Relaxed structures: MgCdSeTe

In MgCdSeTe, a fraction x of the Mg atoms was replaced by Zn. Every composition used one cell of 12 atoms with 3 of these sites, and the atoms and the lattice relaxed.

MgCdSeTe (started in R3m), relaxed in rMS-RPBEl (VASP):
{"group": "Cm", "cell": {"a": 7.738, "b": 4.468, "c": 7.752, "beta": 109.44}, "sites": [["Cd", "2a", 0.4874, 0, 0.4618], ["Mg", "2a", 0.4998, 0.5, 0.9997], ["Se", "2a", 0.3647, 0, 0.0943], ["Te", "2a", 0.3703, 0.5, 0.6108]]}

Mg2ZnCd3Se3Te3 (Cm), relaxed in PBEsol (our DFT code):
{"group": "Cm", "cell": {"a": 7.56, "b": 13.101, "c": 7.569, "beta": 109.46}, "sites": [["Cd", "2a", 0.4841, 0, 0.4591], ["Cd", "4b", 0.4883, 0.3367, 0.46], ["Mg", "4b", 0.0003, 0.3329, 0.0023], ["Se", "2a", 0.3502, 0, 0.0902], ["Se", "4b", 0.37, 0.3406, 0.0918], ["Te", "2a", 0.3715, 0.5, 0.6233], ["Te", "4b", 0.3731, 0.1683, 0.6127], ["Zn", "2a", 0.4975, 0.5, 0.9937]]}

Mg2ZnCd3Se3Te3 (Cm), relaxed in rMS-RPBEl (VASP):
{"group": "Cm", "cell": {"a": 7.666, "b": 13.29, "c": 7.692, "beta": 109.32}, "sites": [["Cd", "2a", 0.4868, 0, 0.4595], ["Cd", "4b", 0.4905, 0.3364, 0.4622], ["Mg", "4b", 0.4988, 0.1666, 0.9999], ["Se", "2a", 0.3503, 0, 0.0907], ["Se", "4b", 0.3686, 0.3395, 0.0933], ["Te", "2a", 0.373, 0.5, 0.6233], ["Te", "4b", 0.374, 0.1679, 0.6112], ["Zn", "2a", 0.4925, 0.5, 0.9931]]}

MgZn2Cd3Se3Te3 (Cm), relaxed in PBEsol (our DFT code):
{"group": "Cm", "cell": {"a": 7.479, "b": 12.961, "c": 7.536, "beta": 109.33}, "sites": [["Cd", "2a", 0.1561, 0, 0.4592], ["Cd", "4b", 0.1517, 0.3302, 0.4581], ["Mg", "2a", 0.1676, 0.5, 0.0037], ["Se", "2a", 0.0437, 0, 0.0907], ["Se", "4b", 0.0225, 0.3257, 0.0894], ["Te", "2a", 0.0423, 0.5, 0.6148], ["Te", "4b", 0.0401, 0.1651, 0.6242], ["Zn", "4b", 0.1642, 0.1663, 0.994]]}

MgZn2Cd3Se3Te3 (Cm), relaxed in HSE06 (VASP):
{"group": "Cm", "cell": {"a": 7.549, "b": 13.076, "c": 7.622, "beta": 109.31}, "sites": [["Cd", "2a", 0.1555, 0, 0.4596], ["Cd", "4b", 0.1522, 0.3308, 0.459], ["Mg", "2a", 0.1666, 0.5, 0.0004], ["Se", "2a", 0.0404, 0, 0.0912], ["Se", "4b", 0.0248, 0.3276, 0.0904], ["Te", "2a", 0.0414, 0.5, 0.6153], ["Te", "4b", 0.0402, 0.1654, 0.6238], ["Zn", "4b", 0.1642, 0.1665, 0.9935]]}
